Trigonal Cu2PtWO6 from first principles

This crystal was modelled from Cu2NiWO6 (R3; itself made from Mn2FeWO6 by substitution) by replacing Ni by Pt.

Method
VASP relaxed the cell in PBEsol, with PBE PAW potentials (O, Cu, W_sv, Pt), a 520 eV cutoff, Gaussian smearing of 0.1 eV. That geometry also served for PBE+U (GPAW; U = 5.0 eV on Cu 3d, U = 6.2 eV on Ni 3d). A copy was also relaxed with the machine-learned potential PET-OMat-S.

Computing times, on virtual CPUs of a shared server
Method | k-points | One run
PBEsol (VASP) | 7×7×7 | not given
PBE+U (GPAW) | 7×7×7 | 6 min on 2 CPUs
r2SCAN (Quantum ESPRESSO) | 7×7×7 | not given
PET-OMat-S | n/a | under 1 s on 1 CPU
One run is the wall time to compute the 10-atom cell from scratch, at fixed geometry with those k-points, plus any analysis of its bands, orbitals and charges, which differs between methods.

Spin-orbit coupling is left out of the properties listed below, though the crystal holds Pt and W.

Structure
The crystal is trigonal (R-3). Its primitive cell in fractional coordinates:
a, b, c = 5.443, 5.443, 5.443 Å; α, β, γ = 56.67°, 56.67°, 56.67°
O 0.7629 0.3764 0.1187
O 0.1187 0.7629 0.3764
O 0.3764 0.1187 0.7629
O 0.8886 0.2444 0.6308
O 0.6308 0.8886 0.2444
O 0.2444 0.6308 0.8886
Pt 0.5036 0.5036 0.5036
Cu 0.2525 0.2525 0.2525
Cu 0.7547 0.7547 0.7547
W 0.0036 0.0036 0.0036

Cu has 3 O at 1.92 Å; Pt has 6 O at 2.03 Å; W has 6 O at 1.95 Å.

Stability
At 0 K, PET-OMat-S finds no imaginary vibration in a supercell of 80 atoms.

Properties
Property | Method and value
Band gap (eV) | PBEsol gives 0.08, PBE+U gives 0.22
Formation energy (eV/atom) | PBEsol gives −1.076
Volume per atom (Å³) | PBEsol gives 10.53, PET-OMat-S gives 10.97
Bulk modulus (GPa) | PET-OMat-S gives 187

Local-orbital LDA in the program SIESTA has no result, as its relaxation didn't settle in 14 steps.